Hexagonal SrAl2O4 from first principles

SrAl2O4 was derived from BaAl2O4 (P6322) by replacing Ba by Sr.

We optimised the atoms and lattice with plane-wave HSE06 in our DFT code, keeping the symmetry. We then ran MVS (VASP) on the result. For comparison we relaxed it with r2SCAN (our DFT code) and the machine-learned potential MACE-MPA-0.

Computing times, on virtual CPUs of a shared AMD EPYC server
Method | k-points | One run
HSE06 (our DFT code) | 5×5×3 | 52 s on 2 CPUs
r2SCAN (our DFT code) | 5×5×3 | 37 s on 1 CPU
MVS (VASP) | 5×5×3 | not given
MS2 (VASP) | 5×5×3 | not given
HSE06+BSE (VASP) | 5×5×3 | not given
MACE-MPA-0 | n/a | under 1 s on 1 CPU
One run is the wall time to compute the 14-atom cell from scratch, at fixed geometry with those k-points, plus any analysis of its bands, orbitals and charges, which differs between methods. The time of a method with +BSE in its name includes its semilocal bands and screening, but not the run whose gap it borrows.

A machine-learned potential finds that this structure, once disturbed, distorts and gains at least 46 meV per atom. MVS is the meta-GGA “made very simple”, a forerunner of SCAN.

data_SrAl2O4
_symmetry_space_group_name_H-M 'P6322'
_symmetry_Int_Tables_number 182
_cell_length_a 5.107
_cell_length_b 5.107
_cell_length_c 8.685
_cell_angle_alpha 90
_cell_angle_beta 90
_cell_angle_gamma 120
loop_
_atom_site_label
_atom_site_fract_x
_atom_site_fract_y
_atom_site_fract_z
O1 0.3333 0.6667 0.25
O2 0 0.6615 0
Al1 0.3333 0.6667 0.0519
Sr1 0 0 0.25

Al has 4 O at 1.72 to 1.75 Å.

Property | HSE06 | r2SCAN | MACE-MPA-0 | MVS
Band gap (eV) | 5.15 | 4.11 | n/a | 4.46
Formation energy (eV/atom) | −3.121 | −3.281 | −3.171 | n/a
Volume per atom (Å³) | 14.01 | 13.97 | 14.50 | n/a
Harmonic-mean electron mass (m_e) | n/a | 0.449 | n/a | 0.467
Highest TO phonon at Γ (cm⁻¹) | 1033 | 1031 | 1001 | n/a

In HSE06 the gap is indirect. Excitons were added by the Bethe-Salpeter equation (HSE06+BSE, in VASP), on PBEsol bands moved rigidly to the gap of HSE06. The equation's k-mesh and limited bands can put its refractive index 5% off, or 10% near the absorption edge. HSE06's gap is often 1 to 3 eV too narrow in a wide-gap crystal, and about 1 eV in a thin film, which puts the excitons too low by as much, and an index up to 15% too high. In HSE06+BSE, the mean refractive index at 589 nm is 1.77.

A sample of this composition has been made, with a cell that fits P21 (quoted by Rouxel et al., 2026).

At 0 K, HSE06 finds it unstable, with imaginary vibration at the zone centre (down to 111i cm⁻¹).